Computed properties of In2SeBr4 (I4/mmm)

In2SeBr4 was built from Tl2SeI4 (I4/mmm) by replacing Tl by In, then replacing I by Br.

Our DFT code relaxed the cell in HSE06, with our DFT code's soft PAW datasets, plane waves to 420 eV, Gaussian smearing of 0.02 eV. A copy was also relaxed with r2SCAN (our DFT code), the machine-learned potential PET-OMat-S and LAK (VASP).

Computing times, on virtual CPUs of a shared AMD EPYC server
Method | k-points | One run
HSE06 (our DFT code) | 4×4×4 | 47 s on 2 CPUs
r2SCAN (our DFT code) | 4×4×4 | 26 s on 1 CPU
LAK (VASP) | 4×4×4 | not given
HLE17 (VASP) | 4×4×4 | not given
DD-r2SCANH (our DFT code) | 2×2×2 | 42 s on 1 CPU
PET-OMat-S | n/a | under 1 s on 1 CPU
One run is the wall time to compute the 7-atom cell from scratch, at fixed geometry with those k-points, plus any analysis of its bands, orbitals and charges, which differs between methods. One run of DD-r2SCANH (our DFT code) leaves out the run for its permittivity.

The formation energy's elemental references include the Br2 molecule.

Tetragonal, I4/mmm (No. 139), with a = 7.630 Å, c = 8.739 Å
Se 2a (0, 0, 0)
Br 8h (0.241, 0.241, 0)
In 4d (0, 1/2, 1/4)

In has 8 Br at 3.47 Å; Se has 4 Br at 2.60 Å.

At 0 K, HSE06 finds no imaginary vibration at the zone centre, though PET-OMat-S finds a vibration that is very soft or unstable.

Property | HSE06 | r2SCAN | PET-OMat-S | LAK
Band gap (eV) | 1.98 | 1.12 | n/a | 1.36
Formation energy (eV/atom) | −0.479 | −0.557 | −0.557 | −0.681
Volume per atom (Å³) | 36.34 | 34.93 | 36.44 | 37.06
Harmonic-mean electron mass (m_e) | n/a | n/a | n/a | 0.605
Harmonic-mean hole mass (m_e) | n/a | 0.41 | n/a | 0.54
Highest TO phonon at Γ (cm⁻¹) | 165 | 159 | 157 | n/a

In HSE06 the gap is indirect. HLE17 in the program VASP disagrees on the harmonic-mean electron mass, giving 0.996 m_e. LDA in the program VASP disagrees on the volume per atom, giving 30.61 Å³.